Relaxed structures: NbAs

Shear strain was applied to NbAs between [100] and [001]. The strain is the decrease of the right angle between them, in hundredths of a radian. Only the atoms relaxed in the strained cells.

NbAs (I41md), relaxed in LDA (GPAW):
{"group": "I4_1md", "cell": {"a": 3.416, "c": 11.519}, "sites": [["As", "4a", 0, 0, 0.3327], ["Nb", "4a", 0, 0, 0.7513]]}

NbAs (I41md), relaxed in r2SCAN+D3(BJ)-ATM+SOC (our DFT code):
{"group": "I4_1md", "cell": {"a": 3.446, "c": 11.732}, "sites": [["As", "4a", 0, 0, 0.3331], ["Nb", "4a", 0, 0, 0.7509]]}

NbAs (I41md), relaxed in mBEEF (VASP):
{"group": "I4_1md", "cell": {"a": 3.434, "c": 11.551}, "sites": [["As", "4a", 0, 0, 0.3327], ["Nb", "4a", 0, 0, 0.7513]]}

NbAs (I41md), relaxed in HSE03 (our DFT code):
{"group": "I4_1md", "cell": {"a": 3.443, "c": 11.673}, "sites": [["As", "4a", 0, 0, 0.333], ["Nb", "4a", 0, 0, 0.751]]}

NbAs (I41md), +0.75% shear strain between [100] and [001], relaxed in r2SCAN (our DFT code):
{"group": "Cm", "cell": {"a": 12.255, "b": 3.456, "c": 3.456, "beta": 105.95}, "sites": [["As", "2a", 0.0832, 0.5, 0.5809], ["As", "2a", 0.3331, 0.5, 0.3338], ["Nb", "2a", 0.0008, 0, 0.9998], ["Nb", "2a", 0.2509, 0, 0.7536]]}

NbAs (I41md), +0.75% shear strain between [100] and [001], relaxed in PBEsol (VASP):
{"group": "Cm", "cell": {"a": 12.054, "b": 3.442, "c": 3.442, "beta": 106.16}, "sites": [["As", "2a", 0.1674, 0, 0.6668], ["As", "2a", 0.4173, 0, 0.4201], ["Nb", "2a", 0.2487, 0.5, 0.2454], ["Nb", "2a", 0.4986, 0.5, 0.9997]]}

NbAs (I41md), +0.75% shear strain between [100] and [001], relaxed in LDA (GPAW):
{"group": "Cm", "cell": {"a": 11.991, "b": 3.415, "c": 3.415, "beta": 106.12}, "sites": [["As", "2a", 0.1673, 0, 0.6667], ["As", "2a", 0.4173, 0, 0.42], ["Nb", "2a", 0.2487, 0.5, 0.2455], ["Nb", "2a", 0.4987, 0.5, 0.9998]]}

NbAs (I41md), +0.75% shear strain between [100] and [001], relaxed in r2SCAN+D3(BJ)-ATM+SOC (our DFT code):
{"group": "Cm", "cell": {"a": 12.204, "b": 3.446, "c": 3.446, "beta": 105.97}, "sites": [["As", "2a", 0.0831, 0.5, 0.5807], ["As", "2a", 0.3331, 0.5, 0.3337], ["Nb", "2a", 0.0009, 0, 0.9999], ["Nb", "2a", 0.2509, 0, 0.7537]]}

NbAs (I41md), +0.75% shear strain between [100] and [001], relaxed in mBEEF (VASP):
{"group": "Cm", "cell": {"a": 12.026, "b": 3.434, "c": 3.434, "beta": 106.16}, "sites": [["As", "2a", 0.0827, 0.5, 0.5799], ["As", "2a", 0.3327, 0.5, 0.3331], ["Nb", "2a", 0.0013, 0, 0.0003], ["Nb", "2a", 0.2512, 0, 0.7546]]}

NbAs (I41md), +0.75% shear strain between [100] and [001], relaxed in HSE06 (our DFT code):
{"group": "Cm", "cell": {"a": 12.133, "b": 3.439, "c": 3.439, "beta": 106.04}, "sites": [["As", "2a", 0.083, 0.5, 0.5803], ["As", "2a", 0.333, 0.5, 0.3334], ["Nb", "2a", 0.001, 0, 0.9999], ["Nb", "2a", 0.251, 0, 0.7543]]}

NbAs (I41md), +0.75% shear strain between [100] and [001], relaxed in HSE03 (our DFT code):
{"group": "Cm", "cell": {"a": 12.147, "b": 3.442, "c": 3.442, "beta": 106.03}, "sites": [["As", "2a", 0.083, 0.5, 0.5805], ["As", "2a", 0.333, 0.5, 0.3335], ["Nb", "2a", 0.001, 0, 0.9999], ["Nb", "2a", 0.251, 0, 0.7541]]}

NbAs (I41md), +1.5% shear strain between [100] and [001], relaxed in r2SCAN (our DFT code):
{"group": "Cm", "cell": {"a": 12.23, "b": 3.456, "c": 3.456, "beta": 105.56}, "sites": [["As", "2a", 0.0832, 0.5, 0.5785], ["As", "2a", 0.3331, 0.5, 0.3343], ["Nb", "2a", 0.0008, 0, 0.9988], ["Nb", "2a", 0.2509, 0, 0.7564]]}

NbAs (I41md), +1.5% shear strain between [100] and [001], relaxed in PBEsol (VASP):
{"group": "Cm", "cell": {"a": 12.03, "b": 3.442, "c": 3.442, "beta": 105.77}, "sites": [["As", "2a", 0.1674, 0, 0.6659], ["As", "2a", 0.4173, 0, 0.4226], ["Nb", "2a", 0.2487, 0.5, 0.2428], ["Nb", "2a", 0.4986, 0.5, 0.0007]]}

NbAs (I41md), +1.5% shear strain between [100] and [001], relaxed in LDA (GPAW):
{"group": "Cm", "cell": {"a": 11.967, "b": 3.415, "c": 3.415, "beta": 105.72}, "sites": [["As", "2a", 0.1673, 0, 0.6658], ["As", "2a", 0.4172, 0, 0.4224], ["Nb", "2a", 0.2488, 0.5, 0.2429], ["Nb", "2a", 0.4987, 0.5, 0.0008]]}

NbAs (I41md), +1.5% shear strain between [100] and [001], relaxed in r2SCAN+D3(BJ)-ATM+SOC (our DFT code):
{"group": "Cm", "cell": {"a": 12.179, "b": 3.446, "c": 3.446, "beta": 105.57}, "sites": [["As", "2a", 0.0831, 0.5, 0.5784], ["As", "2a", 0.3331, 0.5, 0.3344], ["Nb", "2a", 0.0009, 0, 0.9988], ["Nb", "2a", 0.2509, 0, 0.7564]]}

NbAs (I41md), +1.5% shear strain between [100] and [001], relaxed in mBEEF (VASP):
{"group": "Cm", "cell": {"a": 12.001, "b": 3.434, "c": 3.434, "beta": 105.76}, "sites": [["As", "2a", 0.0828, 0.5, 0.5775], ["As", "2a", 0.3327, 0.5, 0.334], ["Nb", "2a", 0.0013, 0, 0.9993], ["Nb", "2a", 0.2512, 0, 0.7573]]}

NbAs (I41md), +1.5% shear strain between [100] and [001], relaxed in HSE06 (our DFT code):
{"group": "Cm", "cell": {"a": 12.109, "b": 3.439, "c": 3.44, "beta": 105.64}, "sites": [["As", "2a", 0.083, 0.5, 0.578], ["As", "2a", 0.333, 0.5, 0.3342], ["Nb", "2a", 0.001, 0, 0.9989], ["Nb", "2a", 0.251, 0, 0.7569]]}

NbAs (I41md), +1.5% shear strain between [100] and [001], relaxed in HSE03 (our DFT code):
{"group": "Cm", "cell": {"a": 12.122, "b": 3.442, "c": 3.442, "beta": 105.64}, "sites": [["As", "2a", 0.083, 0.5, 0.5782], ["As", "2a", 0.333, 0.5, 0.3343], ["Nb", "2a", 0.001, 0, 0.9989], ["Nb", "2a", 0.251, 0, 0.7566]]}

NbAs (I41md), +2.25% shear strain between [100] and [001], relaxed in r2SCAN (our DFT code):
{"group": "Cm", "cell": {"a": 12.205, "b": 3.456, "c": 3.457, "beta": 105.16}, "sites": [["As", "2a", 0.0832, 0.5, 0.5764], ["As", "2a", 0.3331, 0.5, 0.3352], ["Nb", "2a", 0.0008, 0, 0.9977], ["Nb", "2a", 0.2509, 0, 0.7587]]}

NbAs (I41md), +2.25% shear strain between [100] and [001], relaxed in PBEsol (VASP):
{"group": "Cm", "cell": {"a": 12.005, "b": 3.442, "c": 3.442, "beta": 105.37}, "sites": [["As", "2a", 0.1674, 0, 0.6649], ["As", "2a", 0.4173, 0, 0.4249], ["Nb", "2a", 0.2487, 0.5, 0.2404], ["Nb", "2a", 0.4986, 0.5, 0.0018]]}

NbAs (I41md), +2.25% shear strain between [100] and [001], relaxed in LDA (GPAW):
{"group": "Cm", "cell": {"a": 11.942, "b": 3.415, "c": 3.415, "beta": 105.32}, "sites": [["As", "2a", 0.1673, 0, 0.6649], ["As", "2a", 0.4172, 0, 0.4248], ["Nb", "2a", 0.2488, 0.5, 0.2405], ["Nb", "2a", 0.4987, 0.5, 0.0018]]}

NbAs (I41md), +2.25% shear strain between [100] and [001], relaxed in r2SCAN+D3(BJ)-ATM+SOC (our DFT code):
{"group": "Cm", "cell": {"a": 12.154, "b": 3.446, "c": 3.446, "beta": 105.18}, "sites": [["As", "2a", 0.0831, 0.5, 0.5763], ["As", "2a", 0.3331, 0.5, 0.3352], ["Nb", "2a", 0.0009, 0, 0.9978], ["Nb", "2a", 0.2509, 0, 0.7587]]}

NbAs (I41md), +2.25% shear strain between [100] and [001], relaxed in mBEEF (VASP):
{"group": "Cm", "cell": {"a": 11.977, "b": 3.434, "c": 3.434, "beta": 105.37}, "sites": [["As", "2a", 0.0828, 0.5, 0.5752], ["As", "2a", 0.3327, 0.5, 0.3349], ["Nb", "2a", 0.0013, 0, 0.9983], ["Nb", "2a", 0.2512, 0, 0.7596]]}

NbAs (I41md), +2.25% shear strain between [100] and [001], relaxed in HSE06 (our DFT code):
{"group": "Cm", "cell": {"a": 12.084, "b": 3.439, "c": 3.44, "beta": 105.24}, "sites": [["As", "2a", 0.0831, 0.5, 0.5759], ["As", "2a", 0.333, 0.5, 0.335], ["Nb", "2a", 0.001, 0, 0.9979], ["Nb", "2a", 0.2509, 0, 0.7592]]}

NbAs (I41md), +2.25% shear strain between [100] and [001], relaxed in HSE03 (our DFT code):
{"group": "Cm", "cell": {"a": 12.098, "b": 3.442, "c": 3.443, "beta": 105.24}, "sites": [["As", "2a", 0.083, 0.5, 0.576], ["As", "2a", 0.333, 0.5, 0.3352], ["Nb", "2a", 0.001, 0, 0.9978], ["Nb", "2a", 0.2509, 0, 0.759]]}
